Relaxed structures: GaVC2

In GaVC2, every C atom was replaced by Si or Ge. Each began in the structure of GaVC2, and the atoms and the lattice relaxed within its symmetry.

GaVC2 (P3m1), relaxed in PBE (VASP):
{"group": "P3m1", "cell": {"a": 3.303, "c": 15.53}, "sites": [["C", "1a", 0, 0, 0.3801], ["C", "1a", 0, 0, 0.8673], ["C", "1b", "1/3", "2/3", 0.0443], ["C", "1b", "1/3", "2/3", 0.7149], ["C", "1c", "2/3", "1/3", 0.1993], ["C", "1c", "2/3", "1/3", 0.5353], ["Ga", "1a", 0, 0, 0.0026], ["Ga", "1c", "2/3", "1/3", 0.3369], ["Ga", "1c", "2/3", "1/3", 0.6718], ["V", "1a", 0, 0, 0.4981], ["V", "1b", "1/3", "2/3", 0.1627], ["V", "1b", "1/3", "2/3", 0.8329]]}

GaVGe2 (P3m1), spin-polarized, unstable to distortion according to a learned potential, relaxed in PBE (VASP):
{"group": "P3m1", "cell": {"a": 4.015, "c": 16.003}, "sites": [["Ga", "1a", 0, 0, 0.9832], ["Ga", "1c", "2/3", "1/3", 0.3117], ["Ga", "1c", "2/3", "1/3", 0.6498], ["Ge", "1a", 0, 0, 0.3828], ["Ge", "1a", 0, 0, 0.83], ["Ge", "1b", "1/3", "2/3", 0.0564], ["Ge", "1b", "1/3", "2/3", 0.72], ["Ge", "1c", "2/3", "1/3", 0.1564], ["Ge", "1c", "2/3", "1/3", 0.4926], ["V", "1a", 0, 0, 0.5522], ["V", "1b", "1/3", "2/3", 0.2193], ["V", "1b", "1/3", "2/3", 0.8918]]}
